Relaxed structures: VSiO3

The outermost plane of O on both faces of a (001) film of VSiO3 was replaced by S or Se. The film has 40 atoms in its cell. They relaxed, at the in-plane lattice that an earlier step gave it.

A (001) film of VSiO3, about 10 Å thick (on the ordered crystal's own axes), spin-polarized, not the ground state, relaxed in PBEsol:
40
Lattice="6.4888 -0.0007 0 -0.3655 6.4785 0 0 0 22.0578" pbc="T T F"
O 2.107 1.224 6.94
O 3.962 3.31 6.893
Si 0.742 4.333 6.898
O 5.978 5.535 7.063
V 0.246 1.062 7.358
V 4.072 5.125 7.467
Si 3.369 1.98 7.57
O 4.581 0.832 7.855
O 0.256 2.995 7.929
O 1.908 5.104 8.159
O 2.925 2.529 9.177
O 0.639 0.556 9.298
O 4.528 4.712 9.361
Si 1.462 5.877 9.525
V 5.039 0.224 9.779
V 0.84 2.603 9.764
Si 4.056 3.344 10.07
O 5.298 2.283 10.344
O 2.731 6.425 10.367
O 0.713 4.719 10.521
O 3.339 3.717 11.537
O 1.321 2.01 11.691
O 5.243 6.153 11.714
Si -0.004 5.092 11.987
V 5.867 1.733 12.279
V 3.212 5.833 12.294
Si 2.589 2.559 12.533
O 6.013 3.724 12.697
O 3.779 1.401 12.76
O 1.127 5.907 12.881
O 2.144 3.332 13.898
O 3.796 5.441 14.129
O 6.326 1.124 14.202
Si 0.683 6.456 14.487
V -0.02 3.311 14.591
V 4.171 0.895 14.7
O 4.563 2.9 14.995
O 2.31 0.733 15.118
Si 3.31 4.103 15.159
O 0.09 5.126 15.165

A (001) film of VSiO3, about 10 Å thick (on the ordered crystal's own axes), spin-polarized, not the ground state, relaxed in r2SCAN:
40
Lattice="6.4888 -0.0007 0 -0.3655 6.4785 0 0 0 22.0578" pbc="T T F"
O 3.936 3.267 6.775
O 2.163 1.171 6.865
O 6.042 5.471 6.895
Si 0.759 4.376 7.072
V 0.253 1.03 7.237
V 4.069 5.115 7.393
Si 3.404 1.945 7.491
O 4.62 0.819 7.783
O 0.295 2.991 7.808
O 1.851 5.083 8.208
O 2.989 2.513 9.088
O 0.648 0.541 9.233
O 4.552 4.684 9.312
Si 1.438 5.905 9.574
V 5.064 0.224 9.752
V 0.885 2.612 9.764
Si 4.085 3.322 10.017
O 5.312 2.285 10.338
O 2.731 6.442 10.336
O 0.72 4.772 10.589
O 3.332 3.664 11.468
O 1.32 1.993 11.722
O 5.229 6.151 11.72
Si -0.033 5.114 12.041
V 5.842 1.732 12.306
V 3.167 5.824 12.294
Si 2.614 2.531 12.484
O 5.989 3.751 12.746
O 3.769 1.416 12.824
O 1.063 5.922 12.97
O 2.201 3.353 13.85
O 3.757 5.444 14.25
O 6.286 1.138 14.274
Si 1.013 0.013 14.566
V -0.018 3.321 14.665
V 4.164 0.927 14.82
Si 3.293 4.059 14.986
O 2.255 0.786 15.193
O 4.499 2.964 15.163
O 0.115 5.169 15.283

A (001) film of VSiO3, about 10 Å thick (on the ordered crystal's own axes), with S for the outermost O, spin-polarized, relaxed in PBEsol:
40
Lattice="6.4888 -0.0007 0 -0.3655 6.4785 0 0 0 21.268" pbc="T T F"
S 2.927 3.579 5.701
S 5.949 5.202 5.722
S 2.538 0.43 5.755
V 0.362 0.849 6.74
Si 1.012 4.13 6.714
V 3.757 5.401 6.935
Si 3.46 1.846 6.989
O 4.829 0.972 7.422
O 0.433 2.776 7.39
O 1.782 4.952 7.99
O 3.045 2.465 8.546
O 4.586 4.697 8.742
O 0.665 0.516 8.838
Si 1.406 5.869 9.304
V 5.109 0.221 9.362
V 0.915 2.536 9.357
Si 4.152 3.332 9.478
O 5.369 2.3 9.905
O 2.759 6.445 9.949
O 0.702 4.773 10.356
O 3.349 3.662 10.912
O 1.293 1.991 11.319
O 5.171 6.135 11.363
Si -0.1 5.104 11.79
V 5.798 1.736 11.906
V 3.137 5.9 11.911
Si 2.646 2.567 11.964
O 3.753 1.442 12.43
O 5.954 3.738 12.526
O 1.007 5.97 12.722
O 2.27 3.484 13.278
O 6.077 0.985 13.846
O 3.619 5.66 13.878
Si 0.957 0.111 14.279
V 0.295 3.035 14.333
V 4.056 1.108 14.528
Si 3.04 4.306 14.554
S 1.88 1.527 15.513
S 4.592 3.233 15.546
S 1.125 4.857 15.567

A (001) film of VSiO3, about 10 Å thick (on the ordered crystal's own axes), with S for the outermost O, spin-polarized, relaxed in r2SCAN:
40
Lattice="6.4888 -0.0007 0 -0.3655 6.4785 0 0 0 21.268" pbc="T T F"
S 6.032 5.109 5.633
S 2.557 0.458 5.711
S 2.929 3.561 5.666
V 0.34 0.825 6.703
Si 1.038 4.102 6.708
V 3.795 5.396 6.895
Si 3.445 1.847 6.975
O 4.825 1.031 7.347
O 0.473 2.756 7.354
O 1.761 4.94 7.973
O 3.057 2.462 8.513
O 4.596 4.65 8.713
O 0.678 0.479 8.794
V 5.108 0.212 9.34
Si 1.397 5.849 9.29
V 0.914 2.513 9.36
Si 4.156 3.313 9.47
O 5.354 2.297 9.908
O 2.733 6.436 9.922
O 0.711 4.792 10.379
O 3.341 3.644 10.889
O 1.318 2 11.346
O 5.187 6.138 11.36
Si -0.104 5.123 11.798
V 5.798 1.745 11.928
V 3.138 5.923 11.908
Si 2.655 2.587 11.978
O 3.74 1.478 12.474
O 5.945 3.786 12.555
O 0.995 5.974 12.755
O 2.291 3.496 13.295
O 6.081 0.926 13.921
O 3.578 5.68 13.914
Si 0.973 0.111 14.293
V 0.257 3.04 14.373
V 4.077 1.132 14.565
Si 3.014 4.334 14.559
S 1.861 1.499 15.557
S 4.509 3.327 15.635
S 1.123 4.874 15.602

A (001) film of VSiO3, about 10 Å thick (on the ordered crystal's own axes), with Se for the outermost O, spin-polarized, relaxed in PBEsol:
40
Lattice="6.4888 -0.0007 0 -0.3655 6.4785 0 0 0 21.268" pbc="T T F"
Se 2.765 0.09 5.216
Se 3.003 3.376 5.642
Se 5.923 5.31 5.601
Si 1.046 4.096 6.659
V 0.812 0.865 6.777
V 3.797 5.387 6.924
Si 3.043 1.58 7.206
O 0.393 2.759 7.384
O 4.491 0.829 7.604
O 1.785 4.983 7.919
O 2.918 2.563 8.75
O 4.568 4.706 8.786
O 0.571 0.482 8.865
Si 1.37 5.849 9.252
V 5.039 0.198 9.376
V 0.849 2.542 9.369
Si 4.099 3.368 9.555
O 5.314 2.292 9.919
O 2.7 6.403 9.972
O 0.655 4.68 10.227
O 3.397 3.756 11.041
O 1.352 2.033 11.296
O 5.227 6.143 11.349
Si -0.048 5.068 11.713
V 5.867 1.759 11.892
V 3.203 5.894 11.899
Si 2.682 2.587 12.016
O 3.847 1.475 12.403
O 5.973 3.729 12.482
O 1.134 5.873 12.518
O 2.267 3.453 13.349
O 6.415 1.128 13.664
O 3.659 5.677 13.884
Si 1.375 0.378 14.062
V 0.255 3.049 14.344
V 3.605 1.092 14.491
Si 3.006 4.34 14.609
Se 1.048 5.06 15.626
Se 4.617 3.125 15.667
Se 1.653 1.868 16.052

A (001) film of VSiO3, about 10 Å thick (on the ordered crystal's own axes), with Se for the outermost O, spin-polarized, relaxed in r2SCAN:
40
Lattice="6.4888 -0.0007 0 -0.3655 6.4785 0 0 0 21.268" pbc="T T F"
Se 2.848 0.137 5.139
Se 2.978 3.414 5.59
Se 5.968 5.282 5.55
V 0.846 0.893 6.687
Si 1.038 4.098 6.655
V 3.817 5.394 6.929
Si 3.101 1.616 7.146
O 0.398 2.768 7.333
O 4.542 0.849 7.521
O 1.772 4.975 7.904
O 2.976 2.546 8.683
O 0.622 0.457 8.789
O 4.598 4.648 8.772
Si 1.377 5.836 9.245
V 5.062 0.168 9.308
V 0.874 2.532 9.362
Si 4.123 3.321 9.547
O 5.309 2.251 9.949
O 2.709 6.395 9.926
O 0.664 4.723 10.263
O 3.388 3.713 11.005
O 1.343 2.041 11.342
O 5.232 6.184 11.319
Si -0.071 5.115 11.721
V 3.178 5.904 11.906
V 5.845 1.788 11.96
Si 2.675 2.6 12.023
O 3.796 1.501 12.479
O 5.943 3.787 12.496
O 1.075 5.89 12.585
O 2.28 3.461 13.364
O 6.365 1.108 13.747
O 3.654 5.668 13.935
Si 1.316 0.341 14.122
V 0.235 3.042 14.339
V 3.571 1.064 14.581
Si 3.014 4.338 14.613
Se 4.573 3.154 15.718
Se 1.074 5.022 15.678
Se 1.57 1.82 16.129
